Sc3Ni2Zn (P4/mmm)

Sc3Ni2Zn was modelled from Sc3Pd2Zn (P4/mmm) by replacing Pd by Ni.

r2SCAN: meta-GGA DFT (our DFT code), gave the structure
HSE06: hybrid DFT (our DFT code), relaxed for itself
PBEsol: plane-wave DFT (our DFT code), relaxed for itself
PET-OMat-S: machine-learned potential, relaxed for itself

Computing times, on virtual CPUs of a shared AMD EPYC server
Method | k-points | One run
r2SCAN (our DFT code) | 12×12×4 | 56 s on 1 CPU
PBEsol (our DFT code) | 12×12×4 | 23 s on 1 CPU
TM (VASP) | 12×12×4 | not given
r2SCAN (our DFT code, second run) | 12×12×4 | 71 s on 1 CPU
HISS (our DFT code) | 10×10×3 | 43 s on 4 CPUs
HSE06 (our DFT code) | 10×10×3 | 42 s on 4 CPUs
PET-OMat-S | n/a | under 1 s on 1 CPU
PBEsol+DMFT (w2dynamics) | 12×12×4 | not given
One run is the wall time to compute the 6-atom cell from scratch, at fixed geometry with those k-points, plus any analysis of its bands, orbitals and charges, which differs between methods. DMFT's k-points and times are for primitive cells, which can have fewer atoms, and one run covers its bands and all the iterations of its loop.

The properties listed below are for a state with no moment on Ni. HSE06 tends to make a metal's bands too wide and its moments too large, so a GGA is often nearer to measurement. The density of states is a broadened average over interpolated bands, and can be 20% or more from the value at the Fermi level itself.

data_Sc3Ni2Zn
_symmetry_space_group_name_H-M 'P4/mmm'
_symmetry_Int_Tables_number 123
_cell_length_a 3.201
_cell_length_b 3.201
_cell_length_c 9.672
_cell_angle_alpha 90
_cell_angle_beta 90
_cell_angle_gamma 90
loop_
_atom_site_label
_atom_site_fract_x
_atom_site_fract_y
_atom_site_fract_z
Sc1 0 0 0
Sc2 0 0 0.3169
Zn1 0.5 0.5 0.5
Ni1 0.5 0.5 0.1608

Property | Method and value
Formation energy (eV/atom) | r2SCAN gives −0.464, HSE06 gives −0.473, PBEsol gives −0.462, PET-OMat-S gives −0.462
Volume per atom (Å³) | r2SCAN gives 16.52, HSE06 gives 16.72, PBEsol gives 16.12, PET-OMat-S gives 16.78
Bulk modulus (GPa) | HSE06 gives 99, PBEsol gives 104, PET-OMat-S gives 91
Density of states at E_F (states/eV per atom) | r2SCAN gives 0.62, HSE06 gives 0.44, PBEsol gives 0.68
Highest phonon at Γ (cm⁻¹) | r2SCAN gives 269, HSE06 gives 286, PBEsol gives 268, PET-OMat-S gives 255

It has no band gap in r2SCAN, and the states at the Fermi level are mainly Sc d and Ni d. It has none in HISS or HSE06 either. Dynamical mean-field theory (PBEsol+DMFT in w2dynamics; U = 8.5 eV and J = 0.93 eV on Ni d) describes the paramagnet at 600 K. Such results depend on U and J. The paramagnet is a Fermi liquid. It has a mass enhancement of 1.1 and no large unscreened d moment.

At 0 K, r2SCAN finds no imaginary vibration at the zone centre.